Crystal record: GeSi14C (P3m1)

The starting structure is that of Si (P6_3/mmc), with 1/16 of the Si replaced by Ge and 1/16 of the Si replaced by C in one ordered arrangement.

Method
PBEsol: plane-wave DFT (VASP), gave the structure
PET-OMat-S: machine-learned potential, relaxed for itself

Computing times, on virtual CPUs of a shared server
Method | k-points | One run
PBEsol (VASP) | 9×9×1 | 3.8 min on 1 CPU
r2SCAN (VASP) | 9×9×1 | 27 min on 1 CPU
PET-OMat-S | n/a | under 1 s on 1 CPU
One run is the wall time to compute the 16-atom cell from scratch, at fixed geometry with those k-points, plus any analysis of its bands, orbitals and charges, which differs between methods.

The density of states is a broadened average over interpolated bands, and can be 20% or more from the value at the Fermi level itself. The formation energy's elemental references include diamond-cubic C. The k-mesh alone can make changes of about 3% in the density of states, so its trend here is hardly resolved.

Structure
The crystal is trigonal (P3m1). Its primitive cell in POSCAR format:
GeSi14C
1.0
1.8747 3.247 0
1.8747 -3.247 0
0 0 -24.9034
C Si Ge
1 14 1
Direct
0 0 0.4819
0.3333 0.6667 0.0188
0 0 0.1469
0.3333 0.6667 0.1135
0 0 0.2415
0.3333 0.6667 0.275
0 0 0.4045
0.3333 0.6667 0.3694
0.3333 0.6667 0.5031
0 0 0.6311
0.3333 0.6667 0.5979
0 0 0.7258
0.3333 0.6667 0.7591
0 0 0.8909
0 0 0.9853
0.3333 0.6667 0.8552

Stability
At 0 K, PET-OMat-S finds no imaginary vibration in a supercell of 64 atoms. In PBEsol it is unstable against its elements.

Properties
Property | Method and value
Formation energy (eV/atom) | PBEsol gives 0.144, PET-OMat-S gives 0.138
Volume per atom (Å³) | PBEsol gives 18.95, PET-OMat-S gives 19.33
Bulk modulus (GPa) | PET-OMat-S gives 88
Density of states within 0.4 eV of E_F (states/eV per atom) | PBEsol gives 0.08

It has no band gap in PBEsol. The tight-binding model GFN1-xTB disagrees on the volume per atom, giving 20.71 Å³.